Crystal record: FePtO3 (Cmmm)

This crystal was modelled from CuPtO3 (Cmmm) by replacing Cu by Fe. The last r2SCAN run on this cell left a force of 0.24 eV/Å, so it isn't at rest in the electronic state that this run found.

How was it computed?
r2SCAN: meta-GGA DFT (VASP), gave the structure
PBEsol: plane-wave DFT (VASP), relaxed for itself
PBEsol+SOC: plane-wave DFT (VASP), at the r2SCAN geometry

Computing times, on virtual CPUs of a shared Intel Xeon server
Method | k-points | One run
r2SCAN (VASP) | 6×6×11 | 19 min on 16 CPUs
PBEsol (VASP) | 6×6×11 | 4.4 min on 2 CPUs
PBEsol+SOC (VASP) | 6×6×11 | 3.9 min on 8 CPUs
TPSS (VASP) | 6×6×11 | 43 min on 8 CPUs
HSE06 (VASP) | 4×4×6 | 2.2 h on 16 CPUs
One run is the wall time to compute the 10-atom cell from scratch, at fixed geometry with those k-points, plus any analysis of its bands, orbitals and charges, which differs between methods.

r2SCAN often misses the gap of magnetic compounds like this one. Optical values are for the mean permittivity over polarisations, from direct transitions, broadened by 0.1 eV or more, and lack excitons, local fields and phonons. They have a k-mesh of their own (8×8×16), which can leave them a few per cent off. Free electrons have Gaussian fillings of 0.2 eV here, and an assumed damping of 0.1 eV. In tests on known metals, the reflectance of orange or red light was typically 5 points off, but up to 30 in coloured ones such as copper and gold. Where d or f shells are partly filled, semilocal DFT can put their empty levels several eV too low, or make an insulator a metal, and the spectrum is then far off. In tests on known crystals, the index and extinction at 193 nm were typically 0.1 off, and at times 0.6. The density of states is a broadened average over interpolated bands, and can be 20% or more from the value at the Fermi level itself. Bulk FePtO3 was computed with parallel spins. At its relaxed geometry under PBEsol, one antiparallel start ends about 85 meV per magnetic atom higher, and no other order was tried.

What does the calculation predict?
Formation energy (eV/atom): r2SCAN gives −0.935, PBEsol gives −0.798
Spin moment per atom (μB): r2SCAN gives 0.62, PBEsol gives 0.60, PBEsol+SOC gives 0.60
Volume per atom (Å³): r2SCAN gives 10.89, PBEsol gives 10.67
Reflectance at 589 nm (%): r2SCAN gives 29.1, PBEsol gives 35.0
Refractive index at 589 nm: r2SCAN gives 3.03, PBEsol gives 3.05
Extinction coefficient at 193 nm: r2SCAN gives 1.52, PBEsol gives 1.53
Density of states at E_F (states/eV per atom): r2SCAN gives 0.33, PBEsol gives 0.58, PBEsol+SOC gives 0.60

It has no band gap in r2SCAN, and the states at the Fermi level are mainly Fe d and Pt d. PBEsol+DMFT in the program w2dynamics has no result, as it moved more charge than its fixed density allows.

Where are the atoms?
The crystal is orthorhombic, Cmmm (No. 65), with a = 6.903 Å, b = 9.913 Å, c = 3.182 Å. Its sites are O 4j (0, 0.142, 1/2), 8p (0.301, 0.125, 0); Fe 2a (0, 0, 0), 2b (0, 1/2, 0); Pt 4f (1/4, 1/4, 1/2).